Relaxed structures: ScV3Ru4

In ScV3Ru4, a fraction x of the V atoms was replaced by Ta. Every composition used one cell of 16 atoms with 6 of these sites, and the atoms and the lattice relaxed.

ScV3Ru4 (P4/mmm), relaxed in r2SCAN:
{"group": "P4/mmm", "cell": {"a": 4.284, "c": 6.081}, "sites": [["Ru", "4i", 0, 0.5, 0.2579], ["Sc", "1a", 0, 0, 0], ["V", "1b", 0, 0, 0.5], ["V", "1c", 0.5, 0.5, 0], ["V", "1d", 0.5, 0.5, 0.5]]}

Sc2TaV5Ru8 (I4/mmm), relaxed in PBEsol:
{"group": "I4/mmm", "cell": {"a": 6.072, "c": 12.166}, "sites": [["Ru", "16m", 0.2473, 0.2473, 0.3769], ["Sc", "4e", 0, 0, 0.2509], ["Ta", "2a", 0, 0, 0], ["V", "2b", 0, 0, 0.5], ["V", "4c", 0, 0.5, 0], ["V", "4d", 0, 0.5, 0.25]]}

ScTa2VRu4 (P4/mmm), spin-polarized, relaxed in r2SCAN:
{"group": "P4/mmm", "cell": {"a": 4.427, "c": 6.25}, "sites": [["Ru", "4i", 0, 0.5, 0.2526], ["Sc", "1a", 0, 0, 0], ["Ta", "1b", 0, 0, 0.5], ["Ta", "1c", 0.5, 0.5, 0], ["V", "1d", 0.5, 0.5, 0.5]]}

ScTa2VRu4 (P4/mmm), spin-polarized, relaxed in PBEsol:
{"group": "P4/mmm", "cell": {"a": 4.386, "c": 6.212}, "sites": [["Ru", "4i", 0, 0.5, 0.2542], ["Sc", "1a", 0, 0, 0], ["Ta", "1b", 0, 0, 0.5], ["Ta", "1c", 0.5, 0.5, 0], ["V", "1d", 0.5, 0.5, 0.5]]}

Sc2Ta5VRu8 (I4/mmm), spin-polarized, relaxed in PBEsol:
{"group": "I4/mmm", "cell": {"a": 6.261, "c": 12.442}, "sites": [["Ru", "16m", 0.2482, 0.2482, 0.3766], ["Sc", "4d", 0, 0.5, 0.25], ["Ta", "2b", 0, 0, 0.5], ["Ta", "4c", 0, 0.5, 0], ["Ta", "4e", 0, 0, 0.2431], ["V", "2a", 0, 0, 0]]}

ScTa3Ru4 (P4/mmm), relaxed in r2SCAN:
{"group": "P4/mmm", "cell": {"a": 4.463, "c": 6.322}, "sites": [["Ru", "4i", 0, 0.5, 0.2511], ["Sc", "1a", 0, 0, 0], ["Ta", "1b", 0, 0, 0.5], ["Ta", "1c", 0.5, 0.5, 0], ["Ta", "1d", 0.5, 0.5, 0.5]]}

ScTa3Ru4 (P4/mmm), relaxed in PBEsol:
{"group": "P4/mmm", "cell": {"a": 4.436, "c": 6.292}, "sites": [["Ru", "4i", 0, 0.5, 0.2505], ["Sc", "1a", 0, 0, 0], ["Ta", "1b", 0, 0, 0.5], ["Ta", "1c", 0.5, 0.5, 0], ["Ta", "1d", 0.5, 0.5, 0.5]]}
